Relaxed structures: Ge3PO4F3

In Ge3PO4F3, every Ge atom was replaced by Sn or Pb. Each began in the structure of Ge3PO4F3, and the atoms and the lattice relaxed within its symmetry.

Sn3PO4F3 (P1), held on the lattice of Ge3PO4F3, relaxed in PBEsol (doubtful):
11
Lattice="4.5649 -0.0373 0.0289 -1.5494 6.6963 -0.0054 -1.7405 -3.0841 5.9811" pbc="T T T"
Sn 0.279 0.175 0.07
F 1.848 5.392 1.113
Sn 1.61 3.467 1.885
O -0.322 4.075 2.58
O 1.25 -0.37 3.801
O -0.773 -1.829 3.853
P 0.798 -1.841 3.85
Sn -1.411 0.618 3.863
F 1.746 2.154 4.727
O 1.229 -2.547 5.15
F -1.307 0.114 5.9

Sn3PO4F3 (P1), held on the lattice of Ge3PO4F3, relaxed in r2SCAN:
11
Lattice="4.6264 0.0089 0.034 -1.503 6.5507 -0.1141 -1.7887 -3.1373 5.9673" pbc="T T T"
Sn 0.19 0.177 0.14
F 1.924 5.284 1.011
Sn 1.681 3.346 1.752
O -0.213 3.925 2.482
O -0.745 -1.854 3.807
P 0.811 -1.872 3.848
O 1.29 -0.418 3.833
Sn -1.453 0.524 3.778
F 1.769 2.072 4.664
O 1.22 -2.586 5.141
F -1.327 0.088 5.815
